Relaxed structures: TiSi2C3

A uniaxial stress strained TiSi2C3 along [0001]. Positive strain is tensile. Indices refer to the conventional cell of the ordered crystal (P3m1). The atoms and the rest of the lattice relaxed, so that the only stress is the imposed one.

TiSi2C3 (P3m1), +1% uniaxial strain along [0001], relaxed in PBE (VASP):
{"group": "P3m1", "cell": {"a": 3.16, "c": 15.892}, "sites": [["C", "1a", 0, 0, 0.3674], ["C", "1a", 0, 0, 0.8907], ["C", "1b", "1/3", "2/3", 0.0484], ["C", "1b", "1/3", "2/3", 0.7088], ["C", "1c", "2/3", "1/3", 0.2082], ["C", "1c", "2/3", "1/3", 0.5268], ["Si", "1a", 0, 0, 0.0091], ["Si", "1a", 0, 0, 0.4895], ["Si", "1b", "1/3", "2/3", 0.1695], ["Si", "1c", "2/3", "1/3", 0.3293], ["Ti", "1b", "1/3", "2/3", 0.8391], ["Ti", "1c", "2/3", "1/3", 0.6595]]}

TiSi2C3 (P3m1), +2% uniaxial strain along [0001], relaxed in PBE (VASP):
{"group": "P3m1", "cell": {"a": 3.154, "c": 16.05}, "sites": [["C", "1a", 0, 0, 0.3672], ["C", "1a", 0, 0, 0.8913], ["C", "1b", "1/3", "2/3", 0.0488], ["C", "1b", "1/3", "2/3", 0.709], ["C", "1c", "2/3", "1/3", 0.2083], ["C", "1c", "2/3", "1/3", 0.5265], ["Si", "1a", 0, 0, 0.0094], ["Si", "1a", 0, 0, 0.489], ["Si", "1b", "1/3", "2/3", 0.1695], ["Si", "1c", "2/3", "1/3", 0.329], ["Ti", "1b", "1/3", "2/3", 0.839], ["Ti", "1c", "2/3", "1/3", 0.659]]}

TiSi2C3 (P3m1), +3% uniaxial strain along [0001], relaxed in PBE (VASP):
{"group": "P3m1", "cell": {"a": 3.15, "c": 16.207}, "sites": [["C", "1a", 0, 0, 0.3671], ["C", "1a", 0, 0, 0.8919], ["C", "1b", "1/3", "2/3", 0.0492], ["C", "1b", "1/3", "2/3", 0.7092], ["C", "1c", "2/3", "1/3", 0.2084], ["C", "1c", "2/3", "1/3", 0.5263], ["Si", "1a", 0, 0, 0.0097], ["Si", "1a", 0, 0, 0.4885], ["Si", "1b", "1/3", "2/3", 0.1695], ["Si", "1c", "2/3", "1/3", 0.3287], ["Ti", "1b", "1/3", "2/3", 0.839], ["Ti", "1c", "2/3", "1/3", 0.6586]]}

TiSi2C3 (P3m1), +3% uniaxial strain along [0001], other dimensions held, relaxed in PBE (VASP):
{"group": "P3m1", "cell": {"a": 3.165, "c": 16.207}, "sites": [["C", "1a", 0, 0, 0.3671], ["C", "1a", 0, 0, 0.8916], ["C", "1b", "1/3", "2/3", 0.049], ["C", "1b", "1/3", "2/3", 0.7091], ["C", "1c", "2/3", "1/3", 0.2083], ["C", "1c", "2/3", "1/3", 0.5264], ["Si", "1a", 0, 0, 0.0095], ["Si", "1a", 0, 0, 0.4887], ["Si", "1b", "1/3", "2/3", 0.1695], ["Si", "1c", "2/3", "1/3", 0.3288], ["Ti", "1b", "1/3", "2/3", 0.8392], ["Ti", "1c", "2/3", "1/3", 0.659]]}
